Relaxed structures: TiVGe2Si2

A uniaxial stress strained TiVGe2Si2 along [100]. Positive strain is tensile. Indices refer to the conventional cell of the ordered crystal (F222). The atoms and the rest of the lattice relaxed, so that the only stress is the imposed one.

TiVGe2Si2 (F222), -1.6% uniaxial strain along [100], relaxed in PBE:
{"group": "F222", "cell": {"a": 4.75, "b": 8.358, "c": 8.632}, "sites": [["Ge", "8i", 0.25, 0.0863, 0.25], ["Si", "8f", 0, 0.1621, 0], ["Ti", "4b", 0, 0, 0.5], ["V", "4d", 0.25, 0.25, 0.75]]}

TiVGe2Si2 (F222), -0.8% uniaxial strain along [100], relaxed in PBE:
{"group": "F222", "cell": {"a": 4.789, "b": 8.351, "c": 8.616}, "sites": [["Ge", "8i", 0.25, 0.0858, 0.25], ["Si", "8f", 0, 0.1625, 0], ["Ti", "4b", 0, 0, 0.5], ["V", "4d", 0.25, 0.25, 0.75]]}

TiVGe2Si2 (F222), +0.8% uniaxial strain along [100], relaxed in PBE:
{"group": "F222", "cell": {"a": 4.866, "b": 8.339, "c": 8.584}, "sites": [["Ge", "8i", 0.25, 0.0847, 0.25], ["Si", "8f", 0, 0.1632, 0], ["Ti", "4b", 0, 0, 0.5], ["V", "4d", 0.25, 0.25, 0.75]]}

TiVGe2Si2 (F222), +1.6% uniaxial strain along [100], relaxed in PBE:
{"group": "F222", "cell": {"a": 4.905, "b": 8.335, "c": 8.569}, "sites": [["Ge", "8i", 0.25, 0.0842, 0.25], ["Si", "8f", 0, 0.1636, 0], ["Ti", "4b", 0, 0, 0.5], ["V", "4d", 0.25, 0.25, 0.75]]}

TiVGe2Si2 (F222), +1.6% uniaxial strain along [100], other dimensions held, relaxed in PBE:
{"group": "F222", "cell": {"a": 4.905, "b": 8.345, "c": 8.6}, "sites": [["Ge", "8i", 0.25, 0.0843, 0.25], ["Si", "8f", 0, 0.1634, 0], ["Ti", "4b", 0, 0, 0.5], ["V", "4d", 0.25, 0.25, 0.75]]}
